Relaxed structures: Ge3Si7

Biaxial strain was applied to Ge3Si7 in the (0001) plane. Positive strain is tensile. Indices refer to the conventional cell of the ordered crystal (R3m). On the cubic axes of the simpler crystal in which Si and Ge aren't told apart, (0001) is of the type {111}. The atoms and the rest of the lattice relaxed, so that the only stress is the imposed one.

Ge3Si7 (R3m), relaxed in HSE06 (our DFT code):
{"group": "R3m", "cell": {"a": 3.894, "c": 47.672}, "sites": [["Ge", "3a", 0, 0, 0.6495], ["Ge", "3a", 0, 0, 0.701], ["Ge", "3a", 0, 0, 0.8995], ["Si", "3a", 0, 0, 0.0514], ["Si", "3a", 0, 0, 0.1007], ["Si", "3a", 0, 0, 0.2499], ["Si", "3a", 0, 0, 0.2992], ["Si", "3a", 0, 0, 0.4502], ["Si", "3a", 0, 0, 0.4996], ["Si", "3a", 0, 0, 0.849]]}

Ge3Si7 (R3m), relaxed in r2SCAN (our DFT code):
{"group": "R3m", "cell": {"a": 3.894, "c": 47.634}, "sites": [["Ge", "3a", 0, 0, 0.1005], ["Ge", "3a", 0, 0, 0.299], ["Ge", "3a", 0, 0, 0.3505], ["Si", "3a", 0, 0, 0.1509], ["Si", "3a", 0, 0, 0.5003], ["Si", "3a", 0, 0, 0.5499], ["Si", "3a", 0, 0, 0.7008], ["Si", "3a", 0, 0, 0.7501], ["Si", "3a", 0, 0, 0.8993], ["Si", "3a", 0, 0, 0.9487]]}

Ge3Si7 (R3m), relaxed in AM05 (VASP):
{"group": "R3m", "cell": {"a": 3.899, "c": 47.678}, "sites": [["Ge", "3a", 0, 0, 0.1006], ["Ge", "3a", 0, 0, 0.2988], ["Ge", "3a", 0, 0, 0.3506], ["Si", "3a", 0, 0, 0.1512], ["Si", "3a", 0, 0, 0.5004], ["Si", "3a", 0, 0, 0.5498], ["Si", "3a", 0, 0, 0.7009], ["Si", "3a", 0, 0, 0.7501], ["Si", "3a", 0, 0, 0.8991], ["Si", "3a", 0, 0, 0.9484]]}

Ge3Si7 (R3m), relaxed in r2SCAN-L (VASP):
{"group": "R3m", "cell": {"a": 3.888, "c": 47.558}, "sites": [["Ge", "3a", 0, 0, 0.6494], ["Ge", "3a", 0, 0, 0.7012], ["Ge", "3a", 0, 0, 0.8995], ["Si", "3a", 0, 0, 0.0515], ["Si", "3a", 0, 0, 0.1008], ["Si", "3a", 0, 0, 0.2499], ["Si", "3a", 0, 0, 0.2991], ["Si", "3a", 0, 0, 0.4502], ["Si", "3a", 0, 0, 0.4996], ["Si", "3a", 0, 0, 0.8489]]}

Ge3Si7 (R3m), relaxed in LDA (SIESTA):
{"group": "R3m", "cell": {"a": 3.884, "c": 47.471}, "sites": [["Ge", "3a", 0, 0, 0.6494], ["Ge", "3a", 0, 0, 0.7011], ["Ge", "3a", 0, 0, 0.8995], ["Si", "3a", 0, 0, 0.0514], ["Si", "3a", 0, 0, 0.1008], ["Si", "3a", 0, 0, 0.2499], ["Si", "3a", 0, 0, 0.2992], ["Si", "3a", 0, 0, 0.4501], ["Si", "3a", 0, 0, 0.4997], ["Si", "3a", 0, 0, 0.8489]]}

Ge3Si7 (R3m), -0.75% biaxial strain in the (0001) plane, relaxed in HSE06 (our DFT code):
{"group": "R3m", "cell": {"a": 3.865, "c": 47.814}, "sites": [["Ge", "3a", 0, 0, 0.1006], ["Ge", "3a", 0, 0, 0.2991], ["Ge", "3a", 0, 0, 0.3504], ["Si", "3a", 0, 0, 0.1509], ["Si", "3a", 0, 0, 0.5004], ["Si", "3a", 0, 0, 0.5497], ["Si", "3a", 0, 0, 0.7009], ["Si", "3a", 0, 0, 0.75], ["Si", "3a", 0, 0, 0.8993], ["Si", "3a", 0, 0, 0.9485]]}

Ge3Si7 (R3m), -0.75% biaxial strain in the (0001) plane, relaxed in PBEsol (our DFT code):
{"group": "R3m", "cell": {"a": 3.86, "c": 47.712}, "sites": [["Ge", "3a", 0, 0, 0.6496], ["Ge", "3a", 0, 0, 0.7009], ["Ge", "3a", 0, 0, 0.8994], ["Si", "3a", 0, 0, 0.0514], ["Si", "3a", 0, 0, 0.1007], ["Si", "3a", 0, 0, 0.25], ["Si", "3a", 0, 0, 0.2991], ["Si", "3a", 0, 0, 0.4502], ["Si", "3a", 0, 0, 0.4996], ["Si", "3a", 0, 0, 0.8491]]}

Ge3Si7 (R3m), -0.75% biaxial strain in the (0001) plane, relaxed in r2SCAN (our DFT code):
{"group": "R3m", "cell": {"a": 3.865, "c": 47.773}, "sites": [["Ge", "3a", 0, 0, 0.1005], ["Ge", "3a", 0, 0, 0.2991], ["Ge", "3a", 0, 0, 0.3504], ["Si", "3a", 0, 0, 0.1508], ["Si", "3a", 0, 0, 0.5004], ["Si", "3a", 0, 0, 0.5498], ["Si", "3a", 0, 0, 0.7009], ["Si", "3a", 0, 0, 0.75], ["Si", "3a", 0, 0, 0.8994], ["Si", "3a", 0, 0, 0.9487]]}

Ge3Si7 (R3m), -0.75% biaxial strain in the (0001) plane, relaxed in AM05 (VASP):
{"group": "R3m", "cell": {"a": 3.87, "c": 47.831}, "sites": [["Ge", "3a", 0, 0, 0.6496], ["Ge", "3a", 0, 0, 0.7011], ["Ge", "3a", 0, 0, 0.8993], ["Si", "3a", 0, 0, 0.0516], ["Si", "3a", 0, 0, 0.1008], ["Si", "3a", 0, 0, 0.25], ["Si", "3a", 0, 0, 0.299], ["Si", "3a", 0, 0, 0.4503], ["Si", "3a", 0, 0, 0.4995], ["Si", "3a", 0, 0, 0.8489]]}

Ge3Si7 (R3m), -0.75% biaxial strain in the (0001) plane, relaxed in r2SCAN-L (VASP):
{"group": "R3m", "cell": {"a": 3.859, "c": 47.697}, "sites": [["Ge", "3a", 0, 0, 0.6495], ["Ge", "3a", 0, 0, 0.7011], ["Ge", "3a", 0, 0, 0.8994], ["Si", "3a", 0, 0, 0.0516], ["Si", "3a", 0, 0, 0.1007], ["Si", "3a", 0, 0, 0.25], ["Si", "3a", 0, 0, 0.299], ["Si", "3a", 0, 0, 0.4502], ["Si", "3a", 0, 0, 0.4995], ["Si", "3a", 0, 0, 0.8489]]}

Ge3Si7 (R3m), -0.75% biaxial strain in the (0001) plane, relaxed in LDA (SIESTA):
{"group": "R3m", "cell": {"a": 3.854, "c": 47.623}, "sites": [["Ge", "3a", 0, 0, 0.1006], ["Ge", "3a", 0, 0, 0.299], ["Ge", "3a", 0, 0, 0.3504], ["Si", "3a", 0, 0, 0.151], ["Si", "3a", 0, 0, 0.5004], ["Si", "3a", 0, 0, 0.5498], ["Si", "3a", 0, 0, 0.7009], ["Si", "3a", 0, 0, 0.75], ["Si", "3a", 0, 0, 0.8993], ["Si", "3a", 0, 0, 0.9485]]}

Ge3Si7 (R3m), +0.75% biaxial strain in the (0001) plane, relaxed in HSE06 (our DFT code):
{"group": "R3m", "cell": {"a": 3.924, "c": 47.535}, "sites": [["Ge", "3a", 0, 0, 0.1004], ["Ge", "3a", 0, 0, 0.2989], ["Ge", "3a", 0, 0, 0.3506], ["Si", "3a", 0, 0, 0.1511], ["Si", "3a", 0, 0, 0.5003], ["Si", "3a", 0, 0, 0.5499], ["Si", "3a", 0, 0, 0.7008], ["Si", "3a", 0, 0, 0.7502], ["Si", "3a", 0, 0, 0.8992], ["Si", "3a", 0, 0, 0.9487]]}

Ge3Si7 (R3m), +0.75% biaxial strain in the (0001) plane, relaxed in PBEsol (our DFT code):
{"group": "R3m", "cell": {"a": 3.919, "c": 47.407}, "sites": [["Ge", "3a", 0, 0, 0.6493], ["Ge", "3a", 0, 0, 0.7012], ["Ge", "3a", 0, 0, 0.8996], ["Si", "3a", 0, 0, 0.0513], ["Si", "3a", 0, 0, 0.1008], ["Si", "3a", 0, 0, 0.2498], ["Si", "3a", 0, 0, 0.2992], ["Si", "3a", 0, 0, 0.4501], ["Si", "3a", 0, 0, 0.4998], ["Si", "3a", 0, 0, 0.8489]]}

Ge3Si7 (R3m), +0.75% biaxial strain in the (0001) plane, relaxed in r2SCAN (our DFT code):
{"group": "R3m", "cell": {"a": 3.923, "c": 47.501}, "sites": [["Ge", "3a", 0, 0, 0.1004], ["Ge", "3a", 0, 0, 0.2989], ["Ge", "3a", 0, 0, 0.3506], ["Si", "3a", 0, 0, 0.151], ["Si", "3a", 0, 0, 0.5002], ["Si", "3a", 0, 0, 0.5499], ["Si", "3a", 0, 0, 0.7007], ["Si", "3a", 0, 0, 0.7501], ["Si", "3a", 0, 0, 0.8992], ["Si", "3a", 0, 0, 0.9488]]}

Ge3Si7 (R3m), +0.75% biaxial strain in the (0001) plane, relaxed in AM05 (VASP):
{"group": "R3m", "cell": {"a": 3.928, "c": 47.532}, "sites": [["Ge", "3a", 0, 0, 0.1005], ["Ge", "3a", 0, 0, 0.2987], ["Ge", "3a", 0, 0, 0.3507], ["Si", "3a", 0, 0, 0.1513], ["Si", "3a", 0, 0, 0.5003], ["Si", "3a", 0, 0, 0.5499], ["Si", "3a", 0, 0, 0.7009], ["Si", "3a", 0, 0, 0.7502], ["Si", "3a", 0, 0, 0.8991], ["Si", "3a", 0, 0, 0.9485]]}

Ge3Si7 (R3m), +0.75% biaxial strain in the (0001) plane, relaxed in r2SCAN-L (VASP):
{"group": "R3m", "cell": {"a": 3.917, "c": 47.426}, "sites": [["Ge", "3a", 0, 0, 0.1005], ["Ge", "3a", 0, 0, 0.2987], ["Ge", "3a", 0, 0, 0.3507], ["Si", "3a", 0, 0, 0.1512], ["Si", "3a", 0, 0, 0.5003], ["Si", "3a", 0, 0, 0.5499], ["Si", "3a", 0, 0, 0.7009], ["Si", "3a", 0, 0, 0.7502], ["Si", "3a", 0, 0, 0.8991], ["Si", "3a", 0, 0, 0.9485]]}

Ge3Si7 (R3m), +0.75% biaxial strain in the (0001) plane, relaxed in LDA (SIESTA):
{"group": "R3m", "cell": {"a": 3.913, "c": 47.324}, "sites": [["Ge", "3a", 0, 0, 0.1004], ["Ge", "3a", 0, 0, 0.2988], ["Ge", "3a", 0, 0, 0.3507], ["Si", "3a", 0, 0, 0.1512], ["Si", "3a", 0, 0, 0.5002], ["Si", "3a", 0, 0, 0.55], ["Si", "3a", 0, 0, 0.7008], ["Si", "3a", 0, 0, 0.7502], ["Si", "3a", 0, 0, 0.8991], ["Si", "3a", 0, 0, 0.9487]]}

Ge3Si7 (R3m), +1.5% biaxial strain in the (0001) plane, relaxed in HSE06 (our DFT code):
{"group": "R3m", "cell": {"a": 3.953, "c": 47.405}, "sites": [["Ge", "3a", 0, 0, 0.6493], ["Ge", "3a", 0, 0, 0.7012], ["Ge", "3a", 0, 0, 0.8997], ["Si", "3a", 0, 0, 0.0512], ["Si", "3a", 0, 0, 0.1009], ["Si", "3a", 0, 0, 0.2498], ["Si", "3a", 0, 0, 0.2993], ["Si", "3a", 0, 0, 0.45], ["Si", "3a", 0, 0, 0.4998], ["Si", "3a", 0, 0, 0.8488]]}

Ge3Si7 (R3m), +1.5% biaxial strain in the (0001) plane, relaxed in PBEsol (our DFT code):
{"group": "R3m", "cell": {"a": 3.948, "c": 47.264}, "sites": [["Ge", "3a", 0, 0, 0.6492], ["Ge", "3a", 0, 0, 0.7013], ["Ge", "3a", 0, 0, 0.8997], ["Si", "3a", 0, 0, 0.0512], ["Si", "3a", 0, 0, 0.1009], ["Si", "3a", 0, 0, 0.2497], ["Si", "3a", 0, 0, 0.2993], ["Si", "3a", 0, 0, 0.45], ["Si", "3a", 0, 0, 0.4998], ["Si", "3a", 0, 0, 0.8488]]}

Ge3Si7 (R3m), +1.5% biaxial strain in the (0001) plane, relaxed in r2SCAN (our DFT code):
{"group": "R3m", "cell": {"a": 3.953, "c": 47.374}, "sites": [["Ge", "3a", 0, 0, 0.1003], ["Ge", "3a", 0, 0, 0.2988], ["Ge", "3a", 0, 0, 0.3507], ["Si", "3a", 0, 0, 0.1511], ["Si", "3a", 0, 0, 0.5002], ["Si", "3a", 0, 0, 0.55], ["Si", "3a", 0, 0, 0.7007], ["Si", "3a", 0, 0, 0.7502], ["Si", "3a", 0, 0, 0.8992], ["Si", "3a", 0, 0, 0.9489]]}

Ge3Si7 (R3m), +1.5% biaxial strain in the (0001) plane, relaxed in AM05 (VASP):
{"group": "R3m", "cell": {"a": 3.958, "c": 47.392}, "sites": [["Ge", "3a", 0, 0, 0.1004], ["Ge", "3a", 0, 0, 0.2986], ["Ge", "3a", 0, 0, 0.3508], ["Si", "3a", 0, 0, 0.1513], ["Si", "3a", 0, 0, 0.5002], ["Si", "3a", 0, 0, 0.55], ["Si", "3a", 0, 0, 0.7008], ["Si", "3a", 0, 0, 0.7503], ["Si", "3a", 0, 0, 0.899], ["Si", "3a", 0, 0, 0.9486]]}

Ge3Si7 (R3m), +1.5% biaxial strain in the (0001) plane, relaxed in r2SCAN-L (VASP):
{"group": "R3m", "cell": {"a": 3.946, "c": 47.303}, "sites": [["Ge", "3a", 0, 0, 0.1004], ["Ge", "3a", 0, 0, 0.2987], ["Ge", "3a", 0, 0, 0.3508], ["Si", "3a", 0, 0, 0.1513], ["Si", "3a", 0, 0, 0.5002], ["Si", "3a", 0, 0, 0.55], ["Si", "3a", 0, 0, 0.7008], ["Si", "3a", 0, 0, 0.7502], ["Si", "3a", 0, 0, 0.899], ["Si", "3a", 0, 0, 0.9486]]}

Ge3Si7 (R3m), +1.5% biaxial strain in the (0001) plane, relaxed in LDA (SIESTA):
{"group": "R3m", "cell": {"a": 3.942, "c": 47.184}, "sites": [["Ge", "3a", 0, 0, 0.6492], ["Ge", "3a", 0, 0, 0.7013], ["Ge", "3a", 0, 0, 0.8997], ["Si", "3a", 0, 0, 0.0512], ["Si", "3a", 0, 0, 0.101], ["Si", "3a", 0, 0, 0.2497], ["Si", "3a", 0, 0, 0.2993], ["Si", "3a", 0, 0, 0.45], ["Si", "3a", 0, 0, 0.4998], ["Si", "3a", 0, 0, 0.8488]]}

Ge3Si7 (R3m), +1.5% biaxial strain in the (0001) plane, other dimensions held, relaxed in HSE06 (our DFT code):
{"group": "R3m", "cell": {"a": 3.953, "c": 47.672}, "sites": [["Ge", "3a", 0, 0, 0.6493], ["Ge", "3a", 0, 0, 0.7012], ["Ge", "3a", 0, 0, 0.8996], ["Si", "3a", 0, 0, 0.0513], ["Si", "3a", 0, 0, 0.1009], ["Si", "3a", 0, 0, 0.2498], ["Si", "3a", 0, 0, 0.2992], ["Si", "3a", 0, 0, 0.4501], ["Si", "3a", 0, 0, 0.4997], ["Si", "3a", 0, 0, 0.8489]]}

Ge3Si7 (R3m), +1.5% biaxial strain in the (0001) plane, other dimensions held, relaxed in PBEsol (our DFT code):
{"group": "R3m", "cell": {"a": 3.948, "c": 47.557}, "sites": [["Ge", "3a", 0, 0, 0.6493], ["Ge", "3a", 0, 0, 0.7012], ["Ge", "3a", 0, 0, 0.8996], ["Si", "3a", 0, 0, 0.0513], ["Si", "3a", 0, 0, 0.1009], ["Si", "3a", 0, 0, 0.2498], ["Si", "3a", 0, 0, 0.2993], ["Si", "3a", 0, 0, 0.45], ["Si", "3a", 0, 0, 0.4998], ["Si", "3a", 0, 0, 0.8489]]}

Ge3Si7 (R3m), +1.5% biaxial strain in the (0001) plane, other dimensions held, relaxed in r2SCAN (our DFT code):
{"group": "R3m", "cell": {"a": 3.953, "c": 47.634}, "sites": [["Ge", "3a", 0, 0, 0.1003], ["Ge", "3a", 0, 0, 0.2988], ["Ge", "3a", 0, 0, 0.3507], ["Si", "3a", 0, 0, 0.1511], ["Si", "3a", 0, 0, 0.5002], ["Si", "3a", 0, 0, 0.55], ["Si", "3a", 0, 0, 0.7007], ["Si", "3a", 0, 0, 0.7502], ["Si", "3a", 0, 0, 0.8992], ["Si", "3a", 0, 0, 0.9488]]}

Ge3Si7 (R3m), +1.5% biaxial strain in the (0001) plane, other dimensions held, relaxed in AM05 (VASP):
{"group": "R3m", "cell": {"a": 3.958, "c": 47.678}, "sites": [["Ge", "3a", 0, 0, 0.1004], ["Ge", "3a", 0, 0, 0.2987], ["Ge", "3a", 0, 0, 0.3507], ["Si", "3a", 0, 0, 0.1513], ["Si", "3a", 0, 0, 0.5003], ["Si", "3a", 0, 0, 0.55], ["Si", "3a", 0, 0, 0.7008], ["Si", "3a", 0, 0, 0.7502], ["Si", "3a", 0, 0, 0.899], ["Si", "3a", 0, 0, 0.9485]]}

Ge3Si7 (R3m), +1.5% biaxial strain in the (0001) plane, other dimensions held, relaxed in r2SCAN-L (VASP):
{"group": "R3m", "cell": {"a": 3.946, "c": 47.559}, "sites": [["Ge", "3a", 0, 0, 0.1004], ["Ge", "3a", 0, 0, 0.2987], ["Ge", "3a", 0, 0, 0.3507], ["Si", "3a", 0, 0, 0.1512], ["Si", "3a", 0, 0, 0.5003], ["Si", "3a", 0, 0, 0.5499], ["Si", "3a", 0, 0, 0.7009], ["Si", "3a", 0, 0, 0.7502], ["Si", "3a", 0, 0, 0.8991], ["Si", "3a", 0, 0, 0.9486]]}

Ge3Si7 (R3m), +1.5% biaxial strain in the (0001) plane, other dimensions held, relaxed in LDA (SIESTA):
{"group": "R3m", "cell": {"a": 3.942, "c": 47.471}, "sites": [["Ge", "3a", 0, 0, 0.6493], ["Ge", "3a", 0, 0, 0.7012], ["Ge", "3a", 0, 0, 0.8996], ["Si", "3a", 0, 0, 0.0513], ["Si", "3a", 0, 0, 0.1009], ["Si", "3a", 0, 0, 0.2498], ["Si", "3a", 0, 0, 0.2993], ["Si", "3a", 0, 0, 0.45], ["Si", "3a", 0, 0, 0.4998], ["Si", "3a", 0, 0, 0.8488]]}
